Crystal record: CrRu2Zn (P4/mmm)

The starting structure is a calculated one from the Alexandria database (agm003177154).

Method
Our DFT code relaxed the cell in PBEsol, with our DFT code's soft PAW datasets, plane waves to 420 eV, Gaussian smearing of 0.1 eV. A copy was also relaxed with the machine-learned potential MACE-MPA-0, r2SCAN (our DFT code) and the hybrid HSE06 (our DFT code).

Computing times, on virtual CPUs of a shared AMD EPYC server
Method | k-points | One run
PBEsol (our DFT code) | 12×12×6 | 24 s on 1 CPU
r2SCAN (our DFT code) | 12×12×6 | 17 s on 1 CPU
r2SCAN-L (VASP) | 12×12×6 | not given
HSE06 (our DFT code) | 11×11×6 | 32 s on 4 CPUs
MACE-MPA-0 | n/a | under 1 s on 1 CPU
PBEsol+DMFT (w2dynamics) | 12×12×6 | not given
One run is the wall time to compute the 4-atom cell from scratch, at fixed geometry with those k-points, plus any analysis of its bands, orbitals and charges, which differs between methods. DMFT's k-points and times are for primitive cells, which can have fewer atoms, and one run covers its bands and all the iterations of its loop.

The properties listed below are for a state with no moment on Cr. Bulk CrRu2Zn was computed without spin, since parallel spins gain little or nothing in it. At its relaxed geometry under PBEsol, an antiparallel start keeps its moments and ends about 10 meV per magnetic atom lower, which may be the k-mesh's error, so whether it is magnetic is left open. HSE06 tends to make a metal's bands too wide and its moments too large, so a GGA is often nearer to measurement. The density of states is a broadened average over interpolated bands, and can be 20% or more from the value at the Fermi level itself.

Properties
Method | Formation energy (eV/atom) | Bulk modulus (GPa) | Density of states within 0.4 eV of E_F (states/eV per atom) | Shear modulus (GPa)
PBEsol | 0.023 | 246 | 0.88 | 86
MACE-MPA-0 | 0.013 | 210 | n/a | 92
r2SCAN | 0.046 | 242 | 0.78 | 82
HSE06 | 0.209 | 239 | 0.39 | 109

Stability
At 0 K, PBEsol finds no imaginary vibration at the zone centre, though MACE-MPA-0 finds it unstable, with imaginary vibration in a supercell of 16 atoms (down to 42i cm⁻¹). In PBEsol it is unstable against its elements.

Structure
data_CrRu2Zn
_symmetry_space_group_name_H-M 'P4/mmm'
_symmetry_Int_Tables_number 123
_cell_length_a 2.88
_cell_length_b 2.88
_cell_length_c 6.171
_cell_angle_alpha 90
_cell_angle_beta 90
_cell_angle_gamma 90
loop_
_atom_site_label
_atom_site_fract_x
_atom_site_fract_y
_atom_site_fract_z
Cr1 0 0 0
Zn1 0 0 0.5
Ru1 0.5 0.5 0.2368